Relaxed structures: Co3NiSi4

Biaxial strain was applied to Co3NiSi4 in the (0001) plane. Positive strain is tensile. Indices refer to the conventional cell of the ordered crystal (R3). On the cubic axes of the simpler crystal in which Co and Ni aren't told apart, (0001) is of the type {111}. The atoms and the rest of the lattice relaxed, so that the only stress is the imposed one.

Co3NiSi4 (R3), -0.75% biaxial strain in the (0001) plane, relaxed in PBEsol (VASP):
{"group": "R3", "cell": {"a": 6.169, "c": 7.694}, "sites": [["Co", "9b", 0.0954, 0.6953, 0.0501], ["Ni", "3a", 0, 0, 0.852], ["Si", "3a", 0, 0, 0.1581], ["Si", "9b", 0.0391, 0.2702, 0.6131]]}

Co3NiSi4 (R3), +0.75% biaxial strain in the (0001) plane, relaxed in PBEsol (VASP):
{"group": "R3", "cell": {"a": 6.262, "c": 7.606}, "sites": [["Co", "9b", 0.0279, 0.7606, 0.6171], ["Ni", "3a", 0, 0, 0.1473], ["Si", "3a", 0, 0, 0.8409], ["Si", "9b", 0.1016, 0.3958, 0.0534]]}

Co3NiSi4 (R3), +1.5% biaxial strain in the (0001) plane, relaxed in PBEsol (VASP):
{"group": "R3", "cell": {"a": 6.309, "c": 7.565}, "sites": [["Co", "9b", 0.0275, 0.7598, 0.6174], ["Ni", "3a", 0, 0, 0.1471], ["Si", "3a", 0, 0, 0.8404], ["Si", "9b", 0.1013, 0.3955, 0.0535]]}

Co3NiSi4 (R3), +1.5% biaxial strain in the (0001) plane, other dimensions held, relaxed in PBEsol (VASP):
{"group": "R3", "cell": {"a": 6.309, "c": 7.649}, "sites": [["Co", "9b", 0.0269, 0.76, 0.6174], ["Ni", "3a", 0, 0, 0.1466], ["Si", "3a", 0, 0, 0.8405], ["Si", "9b", 0.1017, 0.3956, 0.0536]]}
